Relaxed structures: BaAg2TiSe4

Films of BaAg2TiSe4 with (010) faces were cut to different thicknesses. Each has the bulk's composition, and bare surfaces. Indices refer to the conventional cell of the ordered crystal (I222). The in-plane lattice was held at the bulk's, and all atoms relaxed.

The (010) surface of BaAg2TiSe4 (I222), 3.7 Å film, relaxed in PBEsol (GPAW):
8
Lattice="6.6118 0 0 0 8.3749 0 0 0 15.9604" pbc="T T F"
Se 4.574 1.532 6.6
Se 2.038 6.843 6.6
Ti 3.306 0 7.98
Ag 0 1.384 7.98
Ba 3.306 4.187 7.98
Ag 0 6.991 7.98
Se 2.038 1.532 9.361
Se 4.574 6.843 9.361

The (010) surface of BaAg2TiSe4 (I222), 7.5 Å film, relaxed in PBEsol (GPAW):
16
Lattice="6.6118 0 0 0 8.3749 0 0 0 19.7048" pbc="T T F"
Se 4.386 1.621 6.393
Se 2.226 6.754 6.393
Ti 3.306 0 7.74
Ba 3.306 4.187 8.035
Ag 5.957 1.277 8.347
Ag 0.655 7.098 8.347
Se 1.796 1.288 9.187
Se 4.815 7.086 9.187
Se 5.102 2.899 10.517
Se 1.509 5.476 10.517
Ag 2.651 2.91 11.358
Ag 3.961 5.464 11.358
Ba 0 0 11.67
Ti 0 4.187 11.965
Se 1.08 2.566 13.312
Se 5.532 5.809 13.312

The (010) surface of BaAg2TiSe4 (I222), 11.2 Å film, relaxed in PBEsol (GPAW):
24
Lattice="6.6118 0 0 0 8.3749 0 0 0 23.4493" pbc="T T F"
Se 4.341 1.665 6.303
Se 2.271 6.71 6.303
Ti 3.306 0 7.652
Ag 6.047 1.251 8.103
Ba 3.306 4.187 8.065
Ag 0.565 7.124 8.103
Se 1.82 1.259 9.133
Se 4.792 7.116 9.133
Se 5.324 2.765 10.287
Se 1.288 5.61 10.287
Ba 0 0 11.725
Ag 3.306 2.758 11.725
Ti 0 4.187 11.725
Ag 3.306 5.617 11.725
Se 1.288 2.765 13.163
Se 5.324 5.61 13.163
Se 4.792 1.259 14.317
Se 1.82 7.116 14.317
Ag 0.565 1.251 15.346
Ag 6.047 7.124 15.346
Ba 3.306 4.187 15.384
Ti 3.306 0 15.797
Se 2.271 1.665 17.146
Se 4.341 6.71 17.146
